Relaxed structures: HfZrO4

Biaxial strain was applied to HfZrO4 in the (001) plane. Positive strain is tensile. Indices refer to the conventional cell of the ordered crystal (Pc). The atoms and the rest of the lattice relaxed, so that the only stress is the imposed one.

HfZrO4 (Pc), -1% biaxial strain in the (001) plane, relaxed in r2SCAN:
{"group": "Pc", "cell": {"a": 5.028, "b": 5.001, "c": 5.302, "beta": 90.13}, "sites": [["Hf", "2a", 0.5016, 0.2316, 0.4659], ["O", "2a", 0.1366, 0.425, 0.3722], ["O", "2a", 0.2532, 0.0405, 0.7311], ["O", "2a", 0.6344, 0.43, 0.1339], ["O", "2a", 0.7503, 0.0401, 0.7661], ["Zr", "2a", 0.0014, 0.2328, 0.0308]]}

HfZrO4 (Pc), -1% biaxial strain in the (001) plane, relaxed in PBEsol:
{"group": "Pc", "cell": {"a": 5.005, "b": 4.984, "c": 5.28, "beta": 90.11}, "sites": [["Hf", "2a", 0.5029, 0.231, 0.4655], ["O", "2a", 0.1349, 0.4233, 0.373], ["O", "2a", 0.2529, 0.0422, 0.7333], ["O", "2a", 0.6332, 0.4275, 0.1321], ["O", "2a", 0.7506, 0.0418, 0.7644], ["Zr", "2a", 0.0029, 0.2321, 0.0317]]}

HfZrO4 (Pc), -0.5% biaxial strain in the (001) plane, relaxed in r2SCAN:
{"group": "Pc", "cell": {"a": 5.054, "b": 5.027, "c": 5.284, "beta": 90.15}, "sites": [["Hf", "2a", 0.5006, 0.2321, 0.4664], ["O", "2a", 0.1391, 0.4269, 0.3708], ["O", "2a", 0.2518, 0.0391, 0.7302], ["O", "2a", 0.6368, 0.432, 0.1354], ["O", "2a", 0.7488, 0.0387, 0.7669], ["Zr", "2a", 0.0003, 0.2335, 0.0302]]}

HfZrO4 (Pc), -0.5% biaxial strain in the (001) plane, relaxed in PBEsol:
{"group": "Pc", "cell": {"a": 5.031, "b": 5.009, "c": 5.261, "beta": 90.13}, "sites": [["Hf", "2a", 0.5019, 0.2315, 0.466], ["O", "2a", 0.1375, 0.4253, 0.3716], ["O", "2a", 0.2514, 0.0408, 0.7326], ["O", "2a", 0.6357, 0.4294, 0.1337], ["O", "2a", 0.7491, 0.0404, 0.765], ["Zr", "2a", 0.0018, 0.2327, 0.0311]]}

HfZrO4 (Pc), +0.5% biaxial strain in the (001) plane, relaxed in r2SCAN:
{"group": "Pc", "cell": {"a": 5.104, "b": 5.077, "c": 5.248, "beta": 90.19}, "sites": [["Hf", "2a", 0.499, 0.2329, 0.4672], ["O", "2a", 0.1433, 0.4301, 0.3686], ["O", "2a", 0.2493, 0.0365, 0.7286], ["O", "2a", 0.641, 0.4351, 0.1381], ["O", "2a", 0.7463, 0.0363, 0.7683], ["Zr", "2a", 0.9985, 0.2347, 0.0292]]}

HfZrO4 (Pc), +0.5% biaxial strain in the (001) plane, relaxed in PBEsol:
{"group": "Pc", "cell": {"a": 5.081, "b": 5.059, "c": 5.224, "beta": 90.16}, "sites": [["Hf", "2a", 0.5002, 0.2324, 0.4669], ["O", "2a", 0.142, 0.4287, 0.3691], ["O", "2a", 0.2487, 0.038, 0.7311], ["O", "2a", 0.6402, 0.4328, 0.1366], ["O", "2a", 0.7463, 0.0378, 0.7663], ["Zr", "2a", 0.9999, 0.2339, 0.0301]]}

HfZrO4 (Pc), +1% biaxial strain in the (001) plane, relaxed in r2SCAN:
{"group": "Pc", "cell": {"a": 5.13, "b": 5.102, "c": 5.231, "beta": 90.21}, "sites": [["Hf", "2a", 0.4984, 0.2332, 0.4676], ["O", "2a", 0.1449, 0.4314, 0.3676], ["O", "2a", 0.2484, 0.0354, 0.728], ["O", "2a", 0.6426, 0.4364, 0.1392], ["O", "2a", 0.7452, 0.0353, 0.7688], ["Zr", "2a", 0.9978, 0.2352, 0.0288]]}

HfZrO4 (Pc), +1% biaxial strain in the (001) plane, relaxed in PBEsol:
{"group": "Pc", "cell": {"a": 5.106, "b": 5.084, "c": 5.206, "beta": 90.18}, "sites": [["Hf", "2a", 0.4996, 0.2328, 0.4673], ["O", "2a", 0.1438, 0.43, 0.368], ["O", "2a", 0.2476, 0.0369, 0.7305], ["O", "2a", 0.642, 0.4342, 0.1378], ["O", "2a", 0.7452, 0.0367, 0.7668], ["Zr", "2a", 0.9991, 0.2345, 0.0296]]}

HfZrO4 (Pc), +1% biaxial strain in the (001) plane, other dimensions held, relaxed in r2SCAN:
{"group": "Pc", "cell": {"a": 5.13, "b": 5.102, "c": 5.266, "beta": 90.17}, "sites": [["Hf", "2a", 0.4977, 0.2336, 0.4673], ["O", "2a", 0.1456, 0.4327, 0.3671], ["O", "2a", 0.2484, 0.0342, 0.7257], ["O", "2a", 0.6433, 0.4376, 0.1398], ["O", "2a", 0.7453, 0.0343, 0.771], ["Zr", "2a", 0.9971, 0.2354, 0.029]]}

HfZrO4 (Pc), +1% biaxial strain in the (001) plane, other dimensions held, relaxed in PBEsol:
{"group": "Pc", "cell": {"a": 5.106, "b": 5.084, "c": 5.242, "beta": 90.15}, "sites": [["Hf", "2a", 0.499, 0.233, 0.4671], ["O", "2a", 0.1444, 0.4312, 0.3674], ["O", "2a", 0.2476, 0.0359, 0.7286], ["O", "2a", 0.6426, 0.4352, 0.1384], ["O", "2a", 0.7452, 0.0359, 0.7687], ["Zr", "2a", 0.9986, 0.2346, 0.0298]]}
